Relaxed structures: BSe

In BSe, every Se atom was replaced by S or Te. Each began in the structure of BSe, and the atoms and the lattice relaxed within its symmetry.

BSe (Fmm2), relaxed in vdW-DF3-opt1 (Quantum ESPRESSO):
{"group": "Fmm2", "cell": {"a": 3.239, "b": 14.417, "c": 5.6}, "sites": [["B", "8c", 0, 0.0591, 0.0001], ["Se", "8c", 0, 0.1247, 0.6665]]}

BS (Fmm2), relaxed in r2SCAN+D3(BJ) (VASP):
{"group": "Fmm2", "cell": {"a": 3.03, "b": 13.884, "c": 5.241}, "sites": [["B", "8c", 0, 0.062, 0], ["S", "8c", 0, 0.1227, 0.6666]]}

BTe (Fmm2), held on the lattice of BSe, relaxed in r2SCAN+D3(BJ) (VASP) (doubtful):
{"group": "Fmm2", "cell": {"a": 3.236, "b": 14.5, "c": 5.595}, "sites": [["B", "8c", 0, 0.0572, 0.0002], ["Te", "8c", 0, 0.133, 0.6664]]}

BTe (Fmm2), held on the lattice of BSe, relaxed in rev-vdW-DF2 (VASP):
{"group": "Fmm2", "cell": {"a": 3.253, "b": 14.414, "c": 5.623}, "sites": [["B", "8c", 0, 0.0573, 0.0003], ["Te", "8c", 0, 0.1351, 0.6663]]}

BTe (Fmm2), held on the lattice of BSe, relaxed in vdW-DF3-opt1 (Quantum ESPRESSO):
{"group": "Fmm2", "cell": {"a": 3.239, "b": 14.523, "c": 5.599}, "sites": [["B", "8c", 0, 0.0566, 0.0004], ["Te", "8c", 0, 0.1351, 0.6662]]}
